Relaxed structures: Hf2AlB6

In Hf2AlB6, every Al atom was replaced by Si or Ga. Each began in the structure of Hf2AlB6, and the atoms and the lattice relaxed within its symmetry.

Hf2AlB6 (P6/mmm), relaxed in LDA+SOC (VASP):
{"group": "P6/mmm", "cell": {"a": 5.307, "c": 3.376}, "sites": [["Al", "1a", 0, 0, 0], ["B", "6k", 0, 0.3305, 0.5], ["Hf", "2c", "1/3", "2/3", 0]]}

Hf2AlB6 (P6/mmm), relaxed in TM (VASP):
{"group": "P6/mmm", "cell": {"a": 5.337, "c": 3.388}, "sites": [["Al", "1a", 0, 0, 0], ["B", "6k", 0, 0.3301, 0.5], ["Hf", "2c", "1/3", "2/3", 0]]}

Hf2AlB6 (P6/mmm), relaxed in MS2 (GPAW):
{"group": "P6/mmm", "cell": {"a": 5.318, "c": 3.444}, "sites": [["Al", "1a", 0, 0, 0], ["B", "6k", 0, 0.331, 0.5], ["Hf", "2c", "1/3", "2/3", 0]]}

Hf2AlB6 (P6/mmm), relaxed in HSE06 (our DFT code):
{"group": "P6/mmm", "cell": {"a": 5.348, "c": 3.419}, "sites": [["Al", "1a", 0, 0, 0], ["B", "6k", 0, 0.3303, 0.5], ["Hf", "2c", "1/3", "2/3", 0]]}

Hf2SiB6 (P6/mmm), unstable to distortion according to a learned potential, relaxed in PBEsol (our DFT code):
{"group": "P6/mmm", "cell": {"a": 5.293, "c": 3.537}, "sites": [["B", "6k", 0, 0.3335, 0.5], ["Hf", "2c", "1/3", "2/3", 0], ["Si", "1a", 0, 0, 0]]}

Hf2SiB6 (P6/mmm), unstable to distortion according to a learned potential, relaxed in LDA+SOC (VASP):
{"group": "P6/mmm", "cell": {"a": 5.257, "c": 3.518}, "sites": [["B", "6k", 0, 0.3337, 0.5], ["Hf", "2c", "1/3", "2/3", 0], ["Si", "1a", 0, 0, 0]]}

Hf2SiB6 (P6/mmm), unstable to distortion according to a learned potential, relaxed in TM (VASP):
{"group": "P6/mmm", "cell": {"a": 5.283, "c": 3.524}, "sites": [["B", "6k", 0, 0.333, 0.5], ["Hf", "2c", "1/3", "2/3", 0], ["Si", "1a", 0, 0, 0]]}

Hf2SiB6 (P6/mmm), unstable to distortion according to a learned potential, relaxed in MS2 (GPAW):
{"group": "P6/mmm", "cell": {"a": 5.268, "c": 3.605}, "sites": [["B", "6k", 0, 0.3341, 0.5], ["Hf", "2c", "1/3", "2/3", 0], ["Si", "1a", 0, 0, 0]]}

Hf2SiB6 (P6/mmm), unstable to distortion according to a learned potential, relaxed in HSE06 (our DFT code):
{"group": "P6/mmm", "cell": {"a": 5.301, "c": 3.585}, "sites": [["B", "6k", 0, 0.3339, 0.5], ["Hf", "2c", "1/3", "2/3", 0], ["Si", "1a", 0, 0, 0]]}

Hf2GaB6 (P6/mmm), relaxed in PBEsol (our DFT code):
{"group": "P6/mmm", "cell": {"a": 5.34, "c": 3.499}, "sites": [["B", "6k", 0, 0.3346, 0.5], ["Ga", "1a", 0, 0, 0], ["Hf", "2c", "1/3", "2/3", 0]]}

Hf2GaB6 (P6/mmm), relaxed in LDA+SOC (VASP):
{"group": "P6/mmm", "cell": {"a": 5.304, "c": 3.475}, "sites": [["B", "6k", 0, 0.3346, 0.5], ["Ga", "1a", 0, 0, 0], ["Hf", "2c", "1/3", "2/3", 0]]}

Hf2GaB6 (P6/mmm), relaxed in TM (VASP):
{"group": "P6/mmm", "cell": {"a": 5.336, "c": 3.484}, "sites": [["B", "6k", 0, 0.3341, 0.5], ["Ga", "1a", 0, 0, 0], ["Hf", "2c", "1/3", "2/3", 0]]}

Hf2GaB6 (P6/mmm), relaxed in MS2 (GPAW):
{"group": "P6/mmm", "cell": {"a": 5.294, "c": 3.608}, "sites": [["B", "6k", 0, 0.3348, 0.5], ["Ga", "1a", 0, 0, 0], ["Hf", "2c", "1/3", "2/3", 0]]}

Hf2GaB6 (P6/mmm), relaxed in HSE06 (our DFT code):
{"group": "P6/mmm", "cell": {"a": 5.348, "c": 3.53}, "sites": [["B", "6k", 0, 0.3346, 0.5], ["Ga", "1a", 0, 0, 0], ["Hf", "2c", "1/3", "2/3", 0]]}
